Trigonal Cr4Zn2CN from first principles

The starting structure is a calculated one from the Open Quantum Materials Database.

Method
We optimised the atoms and lattice with plane-wave PBEsol in our DFT code, keeping the symmetry. For comparison we relaxed it with the hybrid HSE06 (our DFT code), the machine-learned potential PET-OMat-S and r2SCAN (our DFT code).

Computing times, on virtual CPUs of a shared AMD EPYC server
Method | k-points | One run
PBEsol (our DFT code) | 15×15×3 | 43 s on 1 CPU
r2SCAN (our DFT code) | 15×15×3 | 36 s on 1 CPU
MVS (VASP) | 15×15×3 | not given
HSE06 (our DFT code) | 12×12×3 | 38 s on 6 CPUs
PET-OMat-S | n/a | under 1 s on 1 CPU
PBEsol+DMFT (w2dynamics) | 18×18×4 | not given
One run is the wall time to compute the 8-atom cell from scratch, at fixed geometry with those k-points, plus any analysis of its bands, orbitals and charges, which differs between methods. DMFT's k-points and times are for primitive cells, which can have fewer atoms, and one run covers its bands and all the iterations of its loop.

The properties listed below are for a state with no moment on Cr. The formation energy's elemental references include diamond-cubic C. HSE06 tends to make a metal's bands too wide and its moments too large, so a GGA is often nearer to measurement. The density of states is a broadened average over interpolated bands, and can be 20% or more from the value at the Fermi level itself.

Structure
The crystal is trigonal (P-3m1). Its primitive cell in fractional coordinates:
a, b, c = 2.781, 2.781, 12.69 Å; α, β, γ = 90°, 90°, 120°
C 0 0 0
N 0 0 0.5
Cr 0.3333 0.6667 0.0836
Cr 0.6667 0.3333 0.9164
Cr 0.3333 0.6667 0.4175
Cr 0.6667 0.3333 0.5825
Zn 0.3333 0.6667 0.7494
Zn 0.6667 0.3333 0.2506

Properties
Property | Method and value
Formation energy (eV/atom) | PBEsol gives −0.203, PET-OMat-S gives −0.149, r2SCAN gives −0.019
Volume per atom (Å³) | PBEsol gives 10.63, HSE06 gives 10.68, PET-OMat-S gives 11.15, r2SCAN gives 10.77
Bulk modulus (GPa) | PBEsol gives 192, PET-OMat-S gives 139, r2SCAN gives 191
Density of states at E_F (states/eV per atom) | PBEsol gives 0.80, HSE06 gives 0.44, r2SCAN gives 0.75
Shear modulus (GPa) | PBEsol gives 120, PET-OMat-S gives 87, r2SCAN gives 121
Debye temperature from elasticity (K) | PBEsol gives 616, PET-OMat-S gives 528, r2SCAN gives 619
Highest phonon at Γ (cm⁻¹) | PBEsol gives 727, PET-OMat-S gives 673, r2SCAN gives 706

It has no band gap in PBEsol, and the states at the Fermi level are mainly Cr d. It has none in HSE06 either. Dynamical mean-field theory (PBEsol+DMFT in w2dynamics; U = 5.7 eV and J = 0.7 eV on Cr d; a static U of 6 eV on N p) describes the paramagnet at 600 K. Such results depend on U and J, and some true Mott insulators stay metals. The paramagnet is a Fermi liquid. It has a mass enhancement of 1.6 and unscreened d moments of up to 0.7 μB.

Stability
At 0 K, PBEsol finds no imaginary vibration at the zone centre.